Relaxed structures: BaSrF2

Films of BaSrF2 with (11-20) faces were cut to different thicknesses. Each has the bulk's composition, and bare surfaces. Indices refer to the conventional cell of the ordered crystal (R-3m). The in-plane lattice was held at the bulk's, and all atoms relaxed.

BaSrF2 (R-3m), relaxed in r2SCAN+SOC:
{"group": "R-3m", "cell": {"a": 4.449, "c": 19.875}, "sites": [["Ba", "3a", 0, 0, 0], ["F", "6c", 0, 0, 0.3776], ["Sr", "3b", 0, 0, 0.5]]}

The (11-20) surface of BaSrF2 (R-3m), 4.4 Å film, relaxed in r2SCAN:
8
Lattice="7.1058 -0.02 0 -2.7657 7.1932 0 0 0 15.1936" pbc="T T F"
Sr 3.553 -0.01 6.368
F 5.681 0.994 6.529
F -1.341 6.179 6.529
Ba -1.383 3.597 6.789
Ba 0 0 8.405
F 0.042 2.582 8.665
F 4.299 4.591 8.665
Sr 2.17 3.587 8.826

The (11-20) surface of BaSrF2 (R-3m), 4.4 Å film, relaxed in PBEsol:
8
Lattice="7.0578 0 0 -2.7271 7.0926 0 0 0 15.1936" pbc="T T F"
Sr 3.529 0 6.395
F 5.648 0.993 6.536
F -1.318 6.1 6.536
Ba -1.364 3.546 6.798
Ba 0 0 8.396
F 0.046 2.554 8.658
F 4.285 4.539 8.658
Sr 2.165 3.546 8.799

The (11-20) surface of BaSrF2 (R-3m), 4.4 Å film, relaxed in r2SCAN+SOC:
8
Lattice="7.1057 -0.0199 0 -2.7655 7.1926 0 0 0 15.1936" pbc="T T F"
Sr 3.553 -0.01 6.367
F 5.681 0.995 6.528
F -1.341 6.178 6.528
Ba -1.383 3.596 6.789
Ba 0 0 8.404
F 0.042 2.581 8.665
F 4.299 4.591 8.665
Sr 2.17 3.586 8.826

The (11-20) surface of BaSrF2 (R-3m), 6.6 Å film, relaxed in r2SCAN:
12
Lattice="7.1058 -0.02 0 -2.7657 7.1932 0 0 0 17.3871" pbc="T T F"
Sr 3.553 -0.01 6.497
Ba -1.383 3.597 6.547
F 5.666 1.02 6.675
F -1.326 6.153 6.675
Ba 0 0 8.694
F -0.109 2.804 8.694
Sr 2.17 3.587 8.694
F 4.449 4.369 8.694
F 5.666 1.02 10.712
F -1.326 6.153 10.712
Ba -1.383 3.597 10.84
Sr 3.553 -0.01 10.89

The (11-20) surface of BaSrF2 (R-3m), 6.6 Å film, relaxed in PBEsol:
12
Lattice="7.0578 0 0 -2.7271 7.0926 0 0 0 17.3871" pbc="T T F"
Sr 3.529 0 6.535
Ba -1.364 3.546 6.572
F 5.631 1.018 6.692
F -1.3 6.075 6.692
Ba 0 0 8.694
F -0.097 2.768 8.694
Sr 2.165 3.546 8.694
F 4.428 4.324 8.694
F 5.631 1.018 10.695
F -1.3 6.075 10.695
Ba -1.364 3.546 10.816
Sr 3.529 0 10.852

The (11-20) surface of BaSrF2 (R-3m), 6.6 Å film, relaxed in r2SCAN+SOC:
12
Lattice="7.1057 -0.0199 0 -2.7655 7.1926 0 0 0 17.3871" pbc="T T F"
Sr 3.553 -0.01 6.497
Ba -1.383 3.596 6.548
F 5.666 1.02 6.675
F -1.326 6.152 6.675
Ba 0 0 8.694
F -0.109 2.803 8.694
Sr 2.17 3.586 8.694
F 4.45 4.37 8.694
F 5.666 1.02 10.712
F -1.326 6.152 10.712
Ba -1.383 3.596 10.839
Sr 3.553 -0.01 10.89

The (11-20) surface of BaSrF2 (R-3m), 8.8 Å film, relaxed in r2SCAN:
16
Lattice="7.1058 -0.02 0 -2.7657 7.1932 0 0 0 19.5807" pbc="T T F"
Sr 3.553 -0.01 6.406
F 5.674 1.011 6.575
Ba -1.383 3.597 6.636
F -1.334 6.162 6.575
Ba 0 0 8.555
F -0.102 2.739 8.734
F 4.442 4.434 8.734
Sr 2.17 3.587 8.768
Sr 3.553 -0.01 10.812
F 5.825 0.837 10.847
F -1.485 6.336 10.847
Ba -1.383 3.597 11.025
Ba 0 0 12.945
F 0.049 2.565 13.005
F 4.291 4.608 13.005
Sr 2.17 3.587 13.175

The (11-20) surface of BaSrF2 (R-3m), 8.8 Å film, relaxed in PBEsol:
16
Lattice="7.0578 0 0 -2.7271 7.0926 0 0 0 19.5807" pbc="T T F"
Sr 3.529 0 6.464
F 5.639 1.009 6.606
F -1.308 6.084 6.606
Ba -1.364 3.546 6.676
Ba 0 0 8.566
F -0.087 2.705 8.745
F 4.418 4.387 8.745
Sr 2.165 3.546 8.794
Sr 3.529 0 10.787
F 5.782 0.841 10.836
F -1.451 6.252 10.836
Ba -1.364 3.546 11.014
Ba 0 0 12.904
F 0.055 2.537 12.975
F 4.275 4.555 12.975
Sr 2.165 3.546 13.116

The (11-20) surface of BaSrF2 (R-3m), 8.8 Å film, relaxed in r2SCAN+SOC:
16
Lattice="7.1057 -0.0199 0 -2.7655 7.1926 0 0 0 19.5807" pbc="T T F"
Sr 3.553 -0.01 6.407
F 5.674 1.012 6.575
Ba -1.383 3.596 6.636
F -1.334 6.161 6.575
Ba 0 0 8.555
F -0.102 2.739 8.734
F 4.443 4.434 8.734
Sr 2.17 3.586 8.768
Sr 3.553 -0.01 10.812
F 5.825 0.837 10.847
F -1.485 6.335 10.847
Ba -1.383 3.596 11.025
Ba 0 0 12.945
F 0.049 2.565 13.005
F 4.291 4.608 13.005
Sr 2.17 3.586 13.174

The (11-20) surface of BaSrF2 (R-3m), 11.0 Å film, relaxed in r2SCAN:
20
Lattice="7.1058 -0.02 0 -2.7657 7.1932 0 0 0 21.7743" pbc="T T F"
Sr 3.553 -0.01 6.436
F 5.673 1.008 6.61
Ba -1.383 3.597 6.555
F -1.333 6.165 6.61
Ba 0 0 8.618
F -0.103 2.749 8.664
Sr 2.17 3.587 8.687
F 4.444 4.424 8.664
Sr 3.553 -0.01 10.887
F 5.821 0.872 10.887
Ba -1.383 3.597 10.887
F -1.481 6.301 10.887
F -0.103 2.749 13.111
Sr 2.17 3.587 13.088
F 4.444 4.424 13.111
Ba 0 0 13.156
F 5.673 1.008 15.164
Ba -1.383 3.597 15.219
F -1.333 6.165 15.164
Sr 3.553 -0.01 15.338

The (11-20) surface of BaSrF2 (R-3m), 11.0 Å film, relaxed in PBEsol:
20
Lattice="7.0578 0 0 -2.7271 7.0926 0 0 0 21.7743" pbc="T T F"
Sr 3.529 0 6.511
Ba -1.364 3.546 6.608
F 5.637 1.006 6.658
F -1.306 6.087 6.658
Ba 0 0 8.647
F -0.089 2.716 8.688
Sr 2.165 3.546 8.726
F 4.42 4.376 8.688
Sr 3.529 0 10.887
F 5.777 0.874 10.887
Ba -1.364 3.546 10.887
F -1.446 6.218 10.887
Sr 2.165 3.546 13.048
Ba 0 0 13.127
F -0.089 2.716 13.087
F 4.42 4.376 13.087
F 5.637 1.006 15.117
F -1.306 6.087 15.117
Ba -1.364 3.546 15.167
Sr 3.529 0 15.264

The (11-20) surface of BaSrF2 (R-3m), 11.0 Å film, relaxed in r2SCAN+SOC:
20
Lattice="7.1057 -0.0199 0 -2.7655 7.1926 0 0 0 21.7743" pbc="T T F"
Sr 3.553 -0.01 6.436
F 5.673 1.009 6.61
Ba -1.383 3.596 6.555
F -1.333 6.164 6.61
Ba 0 0 8.618
F -0.104 2.749 8.663
Sr 2.17 3.586 8.687
F 4.444 4.424 8.663
Sr 3.553 -0.01 10.887
F 5.821 0.872 10.887
Ba -1.383 3.596 10.887
F -1.481 6.3 10.887
F -0.104 2.749 13.111
Sr 2.17 3.586 13.088
F 4.444 4.424 13.111
Ba 0 0 13.156
F 5.673 1.009 15.164
Ba -1.383 3.596 15.219
F -1.333 6.164 15.164
Sr 3.553 -0.01 15.338
